Computed properties of Ta5Ge3Si7 (Fmm2)

This crystal was built from W5Ge3Si7 (Fmm2; itself made from WSi2 by substitution) by replacing W by Ta.

How was it computed?
PBE: plane-wave DFT (VASP), gave the structure
PET-MAD-S 1.6: machine-learned potential, relaxed for itself

Computing times, on virtual CPUs of a shared server
Method | k-points | One run
PBE (VASP) | 8×8×8 | 3.1 min on 8 CPUs
revTPSS (VASP) | 8×8×8 | 3.9 min on 12 CPUs
PET-MAD-S 1.6 | n/a | under 1 s on 1 CPU
One run is the wall time to compute the 15-atom cell from scratch, at fixed geometry with those k-points, plus any analysis of its bands, orbitals and charges, which differs between methods.

The density of states is a broadened average over interpolated bands, and can be 20% or more from the value at the Fermi level itself.

Where are the atoms?
data_Ta5Ge3Si7
_symmetry_space_group_name_H-M 'Fmm2'
_symmetry_Int_Tables_number 42
_cell_length_a 4.697
_cell_length_b 23.455
_cell_length_c 8.316
_cell_angle_alpha 90
_cell_angle_beta 90
_cell_angle_gamma 90
loop_
_atom_site_label
_atom_site_fract_x
_atom_site_fract_y
_atom_site_fract_z
Si1 0 0.1018 0.2343
Si2 0 0 0.7369
Si3 0 0.2001 0.0669
Si4 0 0.2985 0.2324
Ge1 0 0.3999 0.0681
Ge2 0 0 0.0675
Ta1 0 0.3989 0.3986
Ta2 0 0 0.397
Ta3 0 0.2008 0.399

What is known of its stability?
At 0 K, PET-MAD-S 1.6 finds no imaginary vibration in a supercell of 60 atoms.

What does the calculation predict?
Property | PBE | PET-MAD-S 1.6
Formation energy (eV/atom) | −0.315 | −0.271
Volume per atom (Å³) | 15.27 | 14.80
Bulk modulus (GPa) | n/a | 151
Density of states within 0.4 eV of E_F (states/eV per atom) | 0.28 | n/a

It has no band gap in PBE, and the states at the Fermi level are mainly Ta d.